Tetragonal Ba2AlGa3Te8 from first principles

Ba2AlGa3Te8 was modelled from BaAl2Te4 (P4/nbm) by replacing 75% of the Al by Ga in an ordered pattern.

Our DFT code relaxed the cell in HSE06, with our DFT code's soft PAW datasets, plane waves to 420 eV, Gaussian smearing of 0.02 eV. A copy was also relaxed with r2SCAN (our DFT code) and the machine-learned potential PET-OMAD-S.

Computing times, on virtual CPUs of a shared AMD EPYC server
Method | k-points | One run
HSE06 (our DFT code) | 3×3×4 | 65 s on 4 CPUs
r2SCAN (our DFT code) | 3×3×4 | 88 s on 1 CPU
r2SCAN+rVV10 (VASP) | 3×3×4 | not given
HISS (our DFT code) | 2×2×3 | 73 s on 2 CPUs
PET-OMAD-S | n/a | under 1 s on 1 CPU
One run is the wall time to compute the 14-atom cell from scratch, at fixed geometry with those k-points, plus any analysis of its bands, orbitals and charges, which differs between methods. Semilocal runs correct the energies, forces and stresses of HISS (our DFT code) for a coarse k-mesh, and a single run's time leaves them out.

Spin-orbit coupling is left out of the properties listed below, though the crystal holds Te.

The crystal is tetragonal (P-42m). Its primitive cell in POSCAR format:
Ba2AlGa3Te8
1.0
8.5931 0 0
0 8.5931 0
0 0 6.7577
Ga Al Te Ba
3 1 8 2
Direct
0.5 0 0
0 0.5 0
0 0.5 0.5
0.5 0 0.5
0.8331 0.6669 0.2502
0.6668 0.8332 0.7489
0.3332 0.8332 0.2511
0.1669 0.6669 0.7498
0.1669 0.3331 0.2502
0.3332 0.1668 0.7489
0.6668 0.1668 0.2511
0.8331 0.3331 0.7498
0 0 0
0.5 0.5 0

Band gap (eV): HSE06 gives 1.52, r2SCAN gives 1.14
Formation energy (eV/atom): HSE06 gives −0.981, r2SCAN gives −0.985, PET-OMAD-S gives −0.783
Volume per atom (Å³): HSE06 gives 35.64, r2SCAN gives 35.84, PET-OMAD-S gives 33.57
Bulk modulus (GPa): PET-OMAD-S gives 23
Harmonic-mean electron mass (m_e): r2SCAN gives 0.278
Harmonic-mean hole mass (m_e): r2SCAN gives 0.66

In HSE06 the gap is direct. PBEsol in the program GPAW disagrees on the harmonic-mean hole mass, giving 0.28 m_e. N12 in the program VASP disagrees on the harmonic-mean hole mass, giving 0.31 m_e.

At 0 K, HSE06 finds no imaginary vibration at the zone centre.